Relaxed structures: In2Ga2P2SbAs

In In2Ga2P2SbAs, every In atom was replaced by Sc, La, Lu or Tl. Each began in the structure of In2Ga2P2SbAs, and the atoms and the lattice relaxed within its symmetry.

In2Ga2P2SbAs (Pmm2), relaxed in PBE (VASP):
{"group": "Pmm2", "cell": {"a": 4.181, "b": 4.229, "c": 12.007}, "sites": [["As", "1b", 0, 0.5, 0.8853], ["Ga", "1a", 0, 0, 0.517], ["Ga", "1a", 0, 0, 0.9992], ["In", "1d", 0.5, 0.5, 0.2312], ["In", "1d", 0.5, 0.5, 0.75], ["P", "1c", 0.5, 0, 0.1069], ["P", "1c", 0.5, 0, 0.6252], ["Sb", "1b", 0, 0.5, 0.3852]]}

Sc2Ga2P2SbAs (Pmm2), held on the lattice of In2Ga2P2SbAs, relaxed in PBE (VASP):
{"group": "Pmm2", "cell": {"a": 4.182, "b": 4.234, "c": 11.998}, "sites": [["As", "1b", 0, 0.5, 0.8829], ["Ga", "1a", 0, 0, 0.5204], ["Ga", "1a", 0, 0, 0.9985], ["P", "1c", 0.5, 0, 0.1074], ["P", "1c", 0.5, 0, 0.6282], ["Sb", "1b", 0, 0.5, 0.387], ["Sc", "1d", 0.5, 0.5, 0.2273], ["Sc", "1d", 0.5, 0.5, 0.7484]]}
